Relaxed structures: Pb2ZrTiO6

In Pb2ZrTiO6, every Zr atom was replaced by Sn or Hf. Each began in the structure of Pb2ZrTiO6, and the atoms and the lattice relaxed within its symmetry.

Pb2HfTiO6 (P4/mmm), unstable to distortion according to a learned potential, relaxed in PBE (Quantum ESPRESSO):
{"group": "P4/mmm", "cell": {"a": 4.089, "c": 8.082}, "sites": [["Hf", "1c", 0.5, 0.5, 0], ["O", "2e", 0, 0.5, 0.5], ["O", "2f", 0, 0.5, 0], ["O", "2h", 0.5, 0.5, 0.2615], ["Pb", "2g", 0, 0, 0.2632], ["Ti", "1d", 0.5, 0.5, 0.5]]}
